Mn2Co4GeSb (P4/mmm)

This crystal was derived from MnCo2Si (Fm-3m) by replacing 50% of the Si by Ge in an ordered pattern, then replacing Si by Sb.

Method
VASP relaxed the cell in PBEsol, with PBE PAW potentials (Mn_pv, Co, Ge_d, Sb), a 500 eV cutoff, Gaussian smearing of 0.1 eV. That geometry also served for the hybrid HSE06 (VASP). A copy was also relaxed with the machine-learned potential PET-OMat-S and r2SCAN (VASP).

Computing times, on virtual CPUs of a shared AMD EPYC server
Method | k-points | One run
PBEsol (VASP) | 10×10×7 | not given
r2SCAN (VASP) | 10×10×7 | not given
r2SCAN-L (VASP) | 10×10×7 | not given
HSE06 (VASP) | 8×8×6 | not given
PET-OMat-S | n/a | under 1 s on 1 CPU
PBEsol+DMFT (w2dynamics) | 12×12×8 | 18 min on 8 CPUs
One run is the wall time to compute the 8-atom cell from scratch, at fixed geometry with those k-points, plus any analysis of its bands, orbitals and charges, which differs between methods. HSE06 (VASP) takes its exact exchange from every second k-point along each axis. DMFT's k-points and times are for primitive cells, which can have fewer atoms, and one run covers its bands and all the iterations of its loop.

The formation energy's elemental references include antiferromagnetic fcc Mn. HSE06 tends to make a metal's bands too wide and its moments too large, so a GGA is often nearer to measurement. The density of states is a broadened average over interpolated bands, and can be 20% or more from the value at the Fermi level itself. Bulk Mn2Co4GeSb was computed with parallel spins. At its relaxed geometry under PBEsol, one antiparallel start ends about 75 meV per magnetic atom higher, and no other order was tried.

Properties
Formation energy (eV/atom): PBEsol gives −0.174, PET-OMat-S gives −0.172, r2SCAN gives −0.248
Spin moment per atom (μB): PBEsol gives 1.37, HSE06 gives 1.41, r2SCAN gives 1.38
Volume per atom (Å³): PBEsol gives 12.16, PET-OMat-S gives 12.69, r2SCAN gives 12.40
Bulk modulus (GPa): PET-OMat-S gives 173
Density of states at E_F (states/eV per atom): PBEsol gives 0.32, HSE06 gives 0.24, r2SCAN gives 0.24

It has no band gap in PBEsol, and the states at the Fermi level are mainly Co d and Mn d. It has none in HSE06 either. Dynamical mean-field theory (PBEsol+DMFT in w2dynamics; U = 7.3 eV and J = 0.88 eV on Co d; U = 6 eV and J = 0.76 eV on Mn d; a static U of 2 eV on Sb p) describes the paramagnet at 600 K. Such results depend on U and J, and some true Mott insulators stay metals. The paramagnet is a bad metal, in which d electrons of Mn scatter too strongly to form quasiparticles, so it has no mass enhancement. It has unscreened d moments of up to 3.5 μB.

Stability
At 0 K, PET-OMat-S finds no imaginary vibration in a supercell of 64 atoms.

Structure
The crystal is tetragonal, P4/mmm (No. 123), with a = 4.088 Å, c = 5.823 Å. Its sites are Ge 1b (0, 0, 1/2); Sb 1c (1/2, 1/2, 0); Mn 1a (0, 0, 0), 1d (1/2, 1/2, 1/2); Co 4i (0, 1/2, 0.262).